Relaxed structures: CoAg2Cu

Biaxial strain was applied to CoAg2Cu in the (001) plane. Positive strain is tensile. Indices refer to the conventional cell of the ordered crystal (Pmm2). The atoms and the rest of the lattice relaxed, so that the only stress is the imposed one.

CoAg2Cu (Pmm2), -3% biaxial strain in the (001) plane, spin-polarized, relaxed in PBEsol (VASP):
{"group": "Pmm2", "cell": {"a": 2.581, "b": 4.303, "c": 4.921}, "sites": [["Ag", "1a", 0, 0, 0.3614], ["Ag", "1d", 0.5, 0.5, 0.1368], ["Co", "1c", 0.5, 0, 0.8334], ["Cu", "1b", 0, 0.5, 0.6684]]}

CoAg2Cu (Pmm2), -1.5% biaxial strain in the (001) plane, spin-polarized, relaxed in PBEsol (VASP):
{"group": "Pmm2", "cell": {"a": 2.621, "b": 4.369, "c": 4.816}, "sites": [["Ag", "1a", 0, 0, 0.3564], ["Ag", "1d", 0.5, 0.5, 0.142], ["Co", "1c", 0.5, 0, 0.8335], ["Cu", "1b", 0, 0.5, 0.6682]]}

CoAg2Cu (Pmm2), +1.5% biaxial strain in the (001) plane, spin-polarized, relaxed in PBEsol (VASP):
{"group": "Pmm2", "cell": {"a": 2.701, "b": 4.503, "c": 4.653}, "sites": [["Ag", "1a", 0, 0, 0.3466], ["Ag", "1d", 0.5, 0.5, 0.1521], ["Co", "1c", 0.5, 0, 0.8311], ["Cu", "1b", 0, 0.5, 0.6701]]}

CoAg2Cu (Pmm2), +3% biaxial strain in the (001) plane, spin-polarized, relaxed in PBEsol (VASP):
{"group": "Pmm2", "cell": {"a": 2.741, "b": 4.569, "c": 4.586}, "sites": [["Ag", "1a", 0, 0, 0.3414], ["Ag", "1d", 0.5, 0.5, 0.1576], ["Co", "1c", 0.5, 0, 0.8285], ["Cu", "1b", 0, 0.5, 0.6726]]}

CoAg2Cu (Pmm2), +3% biaxial strain in the (001) plane, other dimensions held, spin-polarized, relaxed in PBEsol (VASP):
{"group": "Pmm2", "cell": {"a": 2.741, "b": 4.569, "c": 4.726}, "sites": [["Ag", "1a", 0, 0, 0.3465], ["Ag", "1d", 0.5, 0.5, 0.1519], ["Co", "1c", 0.5, 0, 0.8304], ["Cu", "1b", 0, 0.5, 0.6712]]}
